Computed properties of Cr4AsP (P4/nmm)

Cr4AsP was built from Cr2N (Pbcn) by replacing N by P, then making a 2 + 2 superlattice of P and As (001) planes.

We optimised the atoms and lattice with plane-wave PBEsol in VASP, keeping the symmetry. We then ran the hybrid HSE06 (our DFT code) on the result.

Computing times, on virtual CPUs of a shared AMD EPYC server
Method | k-points | One run
PBEsol (VASP) | 8×8×3 | not given
r2SCAN (our DFT code) | 8×8×3 | 89 s on 1 CPU
HSE06 (our DFT code) | 8×8×3 | 1.7 min on 12 CPUs
PBEsol+DMFT (w2dynamics) | 10×10×4 | not given
One run is the wall time to compute the 12-atom cell from scratch, at fixed geometry with those k-points, plus any analysis of its bands, orbitals and charges, which differs between methods. DMFT's k-points and times are for primitive cells, which can have fewer atoms, and one run covers its bands and all the iterations of its loop.

The formation energy's elemental references include orthorhombic P. The anisotropy is the energy with the spins across an axis, as a mean over such directions, less that with them along it. Here that axis is the crystal's main axis of symmetry. It is the spin-orbit part alone, with no dipolar or shape energy, for a perfectly ordered crystal at 0 K, from the magnetic force theorem on a finer k-mesh than the one listed (in the first method, 17×17×6). In tests on 17 metals, PBEsol gave the measured sign for 16, but came within a factor of two for only 10. HSE06 tends to make a metal's bands too wide and its moments too large, so a GGA is often nearer to measurement. Bulk Cr4AsP (2 + 2 superlattice) was computed with parallel spins. At its relaxed geometry under PBEsol, one antiparallel start ends about 45 meV per magnetic atom lower, so the moment, gap and stability given are not the ground state's.

The crystal is tetragonal (P4/nmm). Its primitive cell in JSON:
{"lattice_angstrom": [[3.8787, 0.0001, 0.0], [-0.0001, 3.8787, 0.0], [0.0, 0.0, 11.0588]], "species": ["As", "As", "P", "P", "Cr", "Cr", "Cr", "Cr", "Cr", "Cr", "Cr", "Cr"], "fractional": [[0.75, 0.25, 0.1192], [0.25, 0.75, 0.3808], [0.75, 0.25, 0.6307], [0.25, 0.75, 0.8693], [0.25, 0.25, 0.9876], [0.25, 0.25, 0.5124], [0.75, 0.75, 0.25], [0.75, 0.75, 0.75], [0.75, 0.75, 0.9876], [0.75, 0.75, 0.5124], [0.25, 0.25, 0.25], [0.25, 0.25, 0.75]]}

Formation energy (eV/atom): PBEsol gives 0.118
Spin moment per atom (μB): PBEsol gives 1.25, HSE06 gives 2.21
Volume per atom (Å³): PBEsol gives 13.86
Magnetocrystalline anisotropy per volume (positive for an easy axis), in MJ/m³: PBEsol gives 0.01

It has no band gap in PBEsol, and the states at the Fermi level are mainly Cr d. It has none in HSE06 either. Dynamical mean-field theory (PBEsol+DMFT in w2dynamics; U = 4.5 eV and J = 0.7 eV on Cr d; a static U of 2 eV on As p and 2 eV on P p) describes the paramagnet at 600 K. Such results depend on U and J, and some true Mott insulators stay metals. The paramagnet is a bad metal, in which d electrons of Cr scatter too strongly to form quasiparticles, so it has no mass enhancement. It has unscreened d moments of up to 2.8 μB.

At 0 K, PBEsol in our DFT code finds no imaginary vibration at the zone centre, though LDA in our DFT code finds a vibration that is very soft or unstable. In PBEsol it is unstable against its elements.